Relaxed structures: Zr3N2

A uniaxial stress strained Zr3N2 along [1-100]. Positive strain is tensile. The atoms and the rest of the lattice relaxed, so that the only stress is the imposed one.

Zr3N2 (R-3m), relaxed in r2SCAN:
{"group": "R-3m", "cell": {"a": 3.265, "c": 23.658}, "sites": [["N", "6c", 0, 0, 0.3884], ["Zr", "3a", 0, 0, 0], ["Zr", "6c", 0, 0, 0.2222]]}

Zr3N2 (R-3m), relaxed in PBEsol:
{"group": "R-3m", "cell": {"a": 3.24, "c": 23.416}, "sites": [["N", "6c", 0, 0, 0.3895], ["Zr", "3a", 0, 0, 0], ["Zr", "6c", 0, 0, 0.2229]]}

Zr3N2 (R-3m), relaxed in HSEsol:
{"group": "R-3m", "cell": {"a": 3.232, "c": 23.409}, "sites": [["N", "6c", 0, 0, 0.3885], ["Zr", "3a", 0, 0, 0], ["Zr", "6c", 0, 0, 0.2224]]}

Zr3N2 (R-3m), relaxed in HSE06:
{"group": "R-3m", "cell": {"a": 3.25, "c": 23.557}, "sites": [["N", "6c", 0, 0, 0.3883], ["Zr", "3a", 0, 0, 0], ["Zr", "6c", 0, 0, 0.2222]]}

Zr3N2 (R-3m), -2.4% uniaxial strain along [1-100], relaxed in r2SCAN:
{"group": "C2/m", "cell": {"a": 5.518, "b": 3.286, "c": 8.104, "beta": 101.9}, "sites": [["N", "4i", 0.1152, 0.5, 0.8347], ["Zr", "2a", 0, 0, 0], ["Zr", "4i", 0.2319, 0, 0.666]]}

Zr3N2 (R-3m), -2.4% uniaxial strain along [1-100], relaxed in PBEsol:
{"group": "C2/m", "cell": {"a": 5.479, "b": 3.267, "c": 8.007, "beta": 101.48}, "sites": [["N", "4i", 0.1158, 0.5, 0.8314], ["Zr", "2a", 0, 0, 0], ["Zr", "4i", 0.2344, 0, 0.6682]]}

Zr3N2 (R-3m), -2.4% uniaxial strain along [1-100], relaxed in HSEsol:
{"group": "C2/m", "cell": {"a": 5.464, "b": 3.251, "c": 8.018, "beta": 101.84}, "sites": [["N", "4i", 0.1153, 0.5, 0.8346], ["Zr", "2a", 0, 0, 0], ["Zr", "4i", 0.2328, 0, 0.6666]]}

Zr3N2 (R-3m), -1.2% uniaxial strain along [1-100], relaxed in r2SCAN:
{"group": "C2/m", "cell": {"a": 5.586, "b": 3.275, "c": 8.104, "beta": 102.63}, "sites": [["N", "4i", 0.1137, 0.5, 0.8348], ["Zr", "2a", 0, 0, 0], ["Zr", "4i", 0.2279, 0, 0.6662]]}

Zr3N2 (R-3m), -1.2% uniaxial strain along [1-100], relaxed in PBEsol:
{"group": "C2/m", "cell": {"a": 5.546, "b": 3.256, "c": 8.004, "beta": 102.17}, "sites": [["N", "4i", 0.1145, 0.5, 0.8314], ["Zr", "2a", 0, 0, 0], ["Zr", "4i", 0.2318, 0, 0.6685]]}

Zr3N2 (R-3m), -1.2% uniaxial strain along [1-100], relaxed in HSEsol:
{"group": "C2/m", "cell": {"a": 5.531, "b": 3.243, "c": 8.013, "beta": 102.44}, "sites": [["N", "4i", 0.1143, 0.5, 0.8346], ["Zr", "2a", 0, 0, 0], ["Zr", "4i", 0.2302, 0, 0.6668]]}

Zr3N2 (R-3m), +1.2% uniaxial strain along [1-100], relaxed in r2SCAN:
{"group": "C2/m", "cell": {"a": 5.721, "b": 3.257, "c": 8.1, "beta": 103.89}, "sites": [["N", "4i", 0.1107, 0.5, 0.8345], ["Zr", "2a", 0, 0, 0], ["Zr", "4i", 0.2197, 0, 0.6671]]}

Zr3N2 (R-3m), +1.2% uniaxial strain along [1-100], relaxed in PBEsol:
{"group": "C2/m", "cell": {"a": 5.68, "b": 3.229, "c": 8.031, "beta": 104.28}, "sites": [["N", "4i", 0.1084, 0.5, 0.8313], ["Zr", "2a", 0, 0, 0], ["Zr", "4i", 0.2186, 0, 0.6692]]}

Zr3N2 (R-3m), +1.2% uniaxial strain along [1-100], relaxed in HSEsol:
{"group": "C2/m", "cell": {"a": 5.665, "b": 3.224, "c": 8.014, "beta": 103.88}, "sites": [["N", "4i", 0.1109, 0.5, 0.8344], ["Zr", "2a", 0, 0, 0], ["Zr", "4i", 0.2202, 0, 0.6675]]}

Zr3N2 (R-3m), +2.4% uniaxial strain along [1-100], relaxed in r2SCAN:
{"group": "C2/m", "cell": {"a": 5.789, "b": 3.25, "c": 8.087, "beta": 104.22}, "sites": [["N", "4i", 0.1103, 0.5, 0.8344], ["Zr", "2a", 0, 0, 0], ["Zr", "4i", 0.2181, 0, 0.6676]]}

Zr3N2 (R-3m), +2.4% uniaxial strain along [1-100], relaxed in PBEsol:
{"group": "C2/m", "cell": {"a": 5.747, "b": 3.222, "c": 8.019, "beta": 104.73}, "sites": [["N", "4i", 0.1078, 0.5, 0.8311], ["Zr", "2a", 0, 0, 0], ["Zr", "4i", 0.2176, 0, 0.6699]]}

Zr3N2 (R-3m), +2.4% uniaxial strain along [1-100], relaxed in HSEsol:
{"group": "C2/m", "cell": {"a": 5.732, "b": 3.218, "c": 8.0, "beta": 104.2}, "sites": [["N", "4i", 0.1105, 0.5, 0.8342], ["Zr", "2a", 0, 0, 0], ["Zr", "4i", 0.2187, 0, 0.6681]]}

Zr3N2 (R-3m), +2.4% uniaxial strain along [1-100], relaxed in HSE06:
{"group": "C2/m", "cell": {"a": 5.765, "b": 3.237, "c": 8.049, "beta": 104.11}, "sites": [["N", "4i", 0.1109, 0.5, 0.8348], ["Zr", "2a", 0, 0, 0], ["Zr", "4i", 0.2186, 0, 0.6675]]}

Zr3N2 (R-3m), +2.4% uniaxial strain along [1-100], other dimensions held, relaxed in r2SCAN:
{"group": "C2/m", "cell": {"a": 5.789, "b": 3.264, "c": 8.119, "beta": 103.75}, "sites": [["N", "4i", 0.1112, 0.5, 0.8347], ["Zr", "2a", 0, 0, 0], ["Zr", "4i", 0.2198, 0, 0.6681]]}

Zr3N2 (R-3m), +2.4% uniaxial strain along [1-100], other dimensions held, relaxed in PBEsol:
{"group": "C2/m", "cell": {"a": 5.747, "b": 3.24, "c": 8.037, "beta": 103.79}, "sites": [["N", "4i", 0.1098, 0.5, 0.8313], ["Zr", "2a", 0, 0, 0], ["Zr", "4i", 0.2214, 0, 0.6706]]}

Zr3N2 (R-3m), +2.4% uniaxial strain along [1-100], other dimensions held, relaxed in HSEsol:
{"group": "C2/m", "cell": {"a": 5.732, "b": 3.232, "c": 8.034, "beta": 103.76}, "sites": [["N", "4i", 0.1112, 0.5, 0.8345], ["Zr", "2a", 0, 0, 0], ["Zr", "4i", 0.2202, 0, 0.6686]]}
